Relaxed structures: Al2B2N3As

In Al2B2N3As, every Al atom was replaced by Ga or In. Each began in the structure of Al2B2N3As, and the atoms and the lattice relaxed within its symmetry.

Ga2B2N3As (P-6m2), held on the lattice of Al2B2N3As, relaxed in rev-vdW-DF2 (VASP):
{"group": "P-6m2", "cell": {"a": 3.102, "c": 13.122}, "sites": [["As", "1f", "2/3", "1/3", 0.5], ["B", "1c", "1/3", "2/3", 0], ["B", "1d", "1/3", "2/3", 0.5], ["Ga", "2g", 0, 0, 0.2226], ["N", "1e", "2/3", "1/3", 0], ["N", "2h", "1/3", "2/3", 0.2229]]}
